Tetragonal NiCu2Al4 from first principles

This crystal was built from RhCu2Al4 (I4/mmm) by replacing Rh by Ni.

The geometry is from r2SCAN (our DFT code, 500 eV cutoff) under symmetry constraints. Values from PBEsol (our DFT code) and the machine-learned potential MACE-MPA-0 follow a separate relaxation.

Computing times, on virtual CPUs of a shared Intel Xeon server
Method | k-points | One run
r2SCAN (our DFT code) | 8×8×8 | 51 s on 1 CPU
PBEsol (our DFT code) | 8×8×8 | 26 s on 1 CPU
MS1 (VASP) | 8×8×8 | not given
HSE06 (our DFT code) | 7×7×7 | 39 s on 4 CPUs
MACE-MPA-0 | n/a | under 1 s on 1 CPU
PBEsol+DMFT (w2dynamics) | 10×10×10 | not given
One run is the wall time to compute the 7-atom cell from scratch, at fixed geometry with those k-points, plus any analysis of its bands, orbitals and charges, which differs between methods. DMFT's k-points and times are for primitive cells, which can have fewer atoms, and one run covers its bands and all the iterations of its loop.

The properties listed below are for a state with no moment on Ni. The resistivity is only the part that phonons cause in a perfect, ordered crystal, by the Boltzmann equation with harmonic phonons and no thermal expansion. In tests, half of 74 compounds measured 1.1 to 2 times r2SCAN's value, or 1.2 to 2.1 times PBEsol's, in part from their defects. A quarter measured more, carbides often several times as much, and a few about a third less than was computed. The mean over directions is the inverse of the mean conductivity, and is near a polycrystal's value. The density of states is a broadened average over interpolated bands, and can be 20% or more from the value at the Fermi level itself.

Property | Method and value
Formation energy (eV/atom) | r2SCAN gives −0.303, PBEsol gives −0.288, MACE-MPA-0 gives −0.251
Volume per atom (Å³) | r2SCAN gives 13.80, PBEsol gives 13.76, MACE-MPA-0 gives 14.19
Resistivity from phonons at 300 K (mean over directions), in μΩ cm | r2SCAN gives 6.1, PBEsol gives 6.5
Bulk modulus (GPa) | PBEsol gives 129, MACE-MPA-0 gives 122
Density of states at E_F (states/eV per atom) | r2SCAN gives 0.21, PBEsol gives 0.23
Shear modulus (GPa) | PBEsol gives 70, MACE-MPA-0 gives 48

It has no band gap in r2SCAN. It has none in HSE06 either. Dynamical mean-field theory (PBEsol+DMFT in w2dynamics; U = 8.5 eV and J = 0.93 eV on Ni d) describes the paramagnet at 600 K. Such results depend on U and J. The paramagnet is a Fermi liquid. It has a mass enhancement of 1.0 and no large unscreened d moment.

At 0 K, r2SCAN finds no imaginary vibration in a supercell of 56 atoms.

The crystal is tetragonal, I4/mmm (No. 139), with a = 5.747 Å, c = 5.849 Å. Its sites are Al 8f (1/4, 1/4, 1/4); Cu 4c (0, 1/2, 0); Ni 2a (0, 0, 0).